Relaxed structures: HfTiCo2Cu2Al2

One point defect at a time was put into HfTiCo2Cu2Al2: Al vacancy (8-fold site); Al-on-Cu antisite. The perfect cell has 32 atoms. Its lattice was held, and the atoms relaxed.

HfTiCo2Cu2Al2 (P-4m2), relaxed in r2SCAN+SOC:
{"group": "P-4m2", "cell": {"a": 4.213, "c": 6.016}, "sites": [["Al", "1b", 0.5, 0.5, 0], ["Al", "1d", 0, 0, 0.5], ["Co", "2g", 0, 0.5, 0.2637], ["Cu", "2g", 0, 0.5, 0.7352], ["Hf", "1a", 0, 0, 0], ["Ti", "1c", 0.5, 0.5, 0.5]]}

A neutral Al vacancy (8-fold site) in HfTiCo2Cu2Al2 (P-4m2), 32-atom cell, relaxed in r2SCAN:
{"group": "I-4m2", "cell": {"a": 8.431, "c": 12.025}, "sites": [["Al", "2b", 0, 0, 0.5], ["Al", "4f", 0, 0.5, 0.0004], ["Al", "8h", 0.2494, 0.2506, 0.25], ["Co", "8i", 0, 0.248, 0.3811], ["Co", "8i", 0, 0.2514, 0.8825], ["Cu", "8i", 0, 0.2458, 0.6179], ["Cu", "8i", 0, 0.2466, 0.1143], ["Hf", "2c", 0, 0.5, 0.25], ["Hf", "2d", 0, 0.5, 0.75], ["Hf", "4e", 0, 0, 0.2455], ["Ti", "8g", 0.25, 0.25, 0]]}

A neutral Al vacancy (8-fold site) in HfTiCo2Cu2Al2 (P-4m2), 32-atom cell, relaxed in PBEsol:
{"group": "I-4m2", "cell": {"a": 8.403, "c": 11.979}, "sites": [["Al", "2b", 0, 0, 0.5], ["Al", "4f", 0, 0.5, 0.0003], ["Al", "8h", 0.2494, 0.2506, 0.25], ["Co", "8i", 0, 0.2479, 0.3811], ["Co", "8i", 0, 0.2508, 0.883], ["Cu", "8i", 0, 0.2452, 0.1135], ["Cu", "8i", 0, 0.2458, 0.6181], ["Hf", "2c", 0, 0.5, 0.25], ["Hf", "2d", 0, 0.5, 0.75], ["Hf", "4e", 0, 0, 0.2454], ["Ti", "8g", 0.2498, 0.2498, 0.5]]}

A neutral Al vacancy (8-fold site) in HfTiCo2Cu2Al2 (P-4m2), 32-atom cell, relaxed in r2SCAN+SOC:
{"group": "I-4m2", "cell": {"a": 8.426, "c": 12.032}, "sites": [["Al", "2b", 0, 0, 0.5], ["Al", "4f", 0, 0.5, 0.0002], ["Al", "8h", 0.2494, 0.2506, 0.25], ["Co", "8i", 0, 0.2483, 0.3813], ["Co", "8i", 0, 0.2511, 0.8823], ["Cu", "8i", 0, 0.2459, 0.6179], ["Cu", "8i", 0, 0.2464, 0.1145], ["Hf", "2c", 0, 0.5, 0.25], ["Hf", "2d", 0, 0.5, 0.75], ["Hf", "4e", 0, 0, 0.246], ["Ti", "8g", 0.2499, 0.2499, 0]]}

A neutral Al-on-Cu antisite in HfTiCo2Cu2Al2 (P-4m2), 32-atom cell, relaxed in r2SCAN (doubtful: the result may have an error that comes from the set-up or the analysis):
32
Lattice="0 8.4313 0 -8.4313 0 0 4.2156 4.2156 6.0124" pbc="T T T"
Hf -4.216 0.052 0.035
Hf -4.216 4.164 0.035
Al -6.347 6.323 0.031
Al -2.084 6.323 0.031
Co -4.216 6.323 1.541
Co -4.216 2.108 1.607
Co 0 2.108 1.645
Cu -6.337 4.23 1.595
Cu -2.094 4.23 1.595
Co 0 6.323 1.558
Cu -6.337 8.417 1.595
Cu -2.094 8.417 1.595
Ti -6.282 2.108 2.976
Ti -2.149 2.108 2.976
Al -4.216 4.226 3.016
Al 0 4.268 2.977
Ti -6.318 6.323 3.009
Ti -2.113 6.323 3.009
Al -4.216 8.421 3.016
Al 0 8.379 2.977
Co -2.068 4.177 4.43
Co 2.068 4.177 4.43
Cu -4.216 6.323 4.39
Cu 0 6.323 4.401
Co -2.068 8.47 4.43
Co 2.068 8.47 4.43
Cu -4.216 10.539 4.447
Al 0 10.539 4.416
Hf -4.216 4.231 6.002
Al -2.124 6.323 6.001
Al 2.124 6.323 6.001
Hf -4.216 8.415 6.002

A neutral Al-on-Cu antisite in HfTiCo2Cu2Al2 (P-4m2), 32-atom cell, relaxed in PBEsol (doubtful: the result may have an error that comes from the set-up or the analysis):
32
Lattice="0 8.4031 0 -8.4031 0 0 4.2016 4.2016 5.9894" pbc="T T T"
Hf -4.202 0.049 0.035
Hf -4.202 4.153 0.035
Al -6.33 6.302 0.034
Al -2.074 6.302 0.034
Co -4.202 6.302 1.538
Co -4.202 2.101 1.599
Co 0 2.101 1.636
Cu -6.315 4.214 1.588
Cu -2.088 4.214 1.588
Co 0 6.302 1.55
Cu -6.315 8.391 1.588
Cu -2.088 8.391 1.588
Ti -6.26 2.101 2.965
Ti -2.143 2.101 2.965
Al -4.202 4.212 3.004
Al 0 4.258 2.964
Ti -6.298 6.302 2.997
Ti -2.105 6.302 2.997
Al 0 8.346 2.964
Al -4.202 8.393 3.004
Co -2.063 4.164 4.413
Co 2.063 4.164 4.413
Cu -4.202 6.302 4.376
Cu 0 6.302 4.39
Co -2.063 8.44 4.413
Co 2.063 8.44 4.413
Cu -4.202 10.504 4.43
Al 0 10.504 4.397
Hf -4.202 4.217 5.979
Al -2.116 6.302 5.978
Al 2.116 6.302 5.978
Hf -4.202 8.388 5.979

A neutral Al-on-Cu antisite in HfTiCo2Cu2Al2 (P-4m2), 32-atom cell, relaxed in r2SCAN+SOC (doubtful: the result may have an error that comes from the set-up or the analysis):
32
Lattice="0 8.4258 0 -8.4258 0 0 4.2129 4.2129 6.0159" pbc="T T T"
Hf -4.213 0.052 0.035
Hf -4.213 4.161 0.035
Al -6.344 6.319 0.031
Al -2.082 6.319 0.031
Co -4.213 6.319 1.542
Co -4.213 2.106 1.609
Co 0 2.106 1.646
Cu -6.333 4.227 1.594
Cu -2.092 4.227 1.594
Co 0 6.319 1.558
Cu -6.333 8.411 1.594
Cu -2.092 8.411 1.594
Ti -6.277 2.106 2.978
Ti -2.148 2.106 2.978
Al -4.213 4.223 3.018
Al 0 4.265 2.978
Ti -6.314 6.319 3.011
Ti -2.112 6.319 3.011
Al -4.213 8.415 3.018
Al 0 8.374 2.978
Co -2.067 4.175 4.434
Co 2.067 4.175 4.434
Cu -4.213 6.319 4.393
Cu 0 6.319 4.404
Co -2.067 8.464 4.434
Co 2.067 8.464 4.434
Al 0 10.532 4.42
Cu -4.213 10.532 4.451
Hf -4.213 4.23 6.004
Al -2.122 6.319 6.004
Al 2.122 6.319 6.004
Hf -4.213 8.409 6.004
